Relaxed structures: In4PAs3

In In4PAs3, every In atom was replaced by Al, Ga or Sb. Each began in the structure of In4PAs3, and the atoms and the lattice relaxed within its symmetry.

Sb4PAs3 (Pmm2), held on the lattice of In4PAs3, relaxed in r2SCAN (VASP):
{"group": "Pmm2", "cell": {"a": 4.285, "b": 8.573, "c": 6.049}, "sites": [["As", "1a", 0, 0, 0.364], ["As", "2h", 0.5, 0.3182, 0.7402], ["P", "1b", 0, 0.5, 0.1411], ["Sb", "1c", 0.5, 0, 0.6359], ["Sb", "1d", 0.5, 0.5, 0.3731], ["Sb", "2g", 0, 0.2085, 0.0028]]}

Sb4PAs3 (Pmm2), held on the lattice of In4PAs3, relaxed in PBEsol (VASP):
{"group": "Pmm2", "cell": {"a": 4.272, "b": 8.551, "c": 6.026}, "sites": [["As", "1a", 0, 0, 0.3668], ["As", "2h", 0.5, 0.3234, 0.745], ["P", "1b", 0, 0.5, 0.1287], ["Sb", "1c", 0.5, 0, 0.6431], ["Sb", "1d", 0.5, 0.5, 0.3673], ["Sb", "2g", 0, 0.2039, 0.0021]]}
